Relaxed structures: Nb4AlTe8

Biaxial strain was applied to Nb4AlTe8 in the (111) plane. Positive strain is tensile. Indices refer to the conventional cell of the ordered crystal (F-43m). The atoms and the rest of the lattice relaxed, so that the only stress is the imposed one.

Nb4AlTe8 (F-43m), relaxed in PBEsol (GPAW):
{"group": "F-43m", "cell": {"a": 11.065}, "sites": [["Al", "4c", 0.25, 0.25, 0.25], ["Nb", "16e", 0.1499, 0.1499, 0.8501], ["Te", "16e", 0.1118, 0.1118, 0.6118], ["Te", "16e", 0.113, 0.113, 0.113]]}

Nb4AlTe8 (F-43m), -3% biaxial strain in the (111) plane, relaxed in PBEsol (GPAW):
{"group": "R3m", "cell": {"a": 7.589, "c": 19.755}, "sites": [["Al", "3a", 0, 0, 0.7565], ["Nb", "3a", 0, 0, 0.1447], ["Nb", "9b", 0.2033, 0.4066, 0.9515], ["Te", "3a", 0, 0, 0.3903], ["Te", "3a", 0, 0, 0.8887], ["Te", "9b", 0.1809, 0.3618, 0.7033], ["Te", "9b", 0.1846, 0.3693, 0.2018]]}

Nb4AlTe8 (F-43m), -1.5% biaxial strain in the (111) plane, relaxed in PBEsol (GPAW):
{"group": "R3m", "cell": {"a": 7.707, "c": 19.528}, "sites": [["Al", "3a", 0, 0, 0.2456], ["Nb", "3a", 0, 0, 0.8546], ["Nb", "9b", 0.073, 0.5365, 0.3819], ["Te", "3a", 0, 0, 0.1114], ["Te", "3a", 0, 0, 0.6096], ["Te", "9b", 0.0292, 0.5146, 0.63], ["Te", "9b", 0.0336, 0.5168, 0.1311]]}

Nb4AlTe8 (F-43m), +1.5% biaxial strain in the (111) plane, relaxed in PBEsol (GPAW):
{"group": "R3m", "cell": {"a": 7.941, "c": 18.897}, "sites": [["Al", "3a", 0, 0, 0.7465], ["Nb", "3a", 0, 0, 0.1531], ["Nb", "9b", 0.1981, 0.3961, 0.949], ["Te", "3a", 0, 0, 0.3871], ["Te", "3a", 0, 0, 0.886], ["Te", "9b", 0.1836, 0.3671, 0.7048], ["Te", "9b", 0.1842, 0.3685, 0.2052]]}

Nb4AlTe8 (F-43m), +3% biaxial strain in the (111) plane, relaxed in PBEsol (GPAW):
{"group": "R3m", "cell": {"a": 8.059, "c": 18.707}, "sites": [["Al", "3a", 0, 0, 0.7448], ["Nb", "3a", 0, 0, 0.1539], ["Nb", "9b", 0.198, 0.3959, 0.9489], ["Te", "3a", 0, 0, 0.3873], ["Te", "3a", 0, 0, 0.886], ["Te", "9b", 0.1826, 0.3653, 0.2057], ["Te", "9b", 0.1836, 0.3671, 0.7047]]}

Nb4AlTe8 (F-43m), +3% biaxial strain in the (111) plane, other dimensions held, relaxed in PBEsol (GPAW):
{"group": "R3m", "cell": {"a": 8.059, "c": 19.165}, "sites": [["Al", "3a", 0, 0, 0.7469], ["Nb", "3a", 0, 0, 0.1535], ["Nb", "9b", 0.1985, 0.397, 0.9489], ["Te", "3a", 0, 0, 0.3853], ["Te", "3a", 0, 0, 0.8863], ["Te", "9b", 0.1817, 0.3634, 0.2058], ["Te", "9b", 0.1836, 0.3673, 0.7046]]}
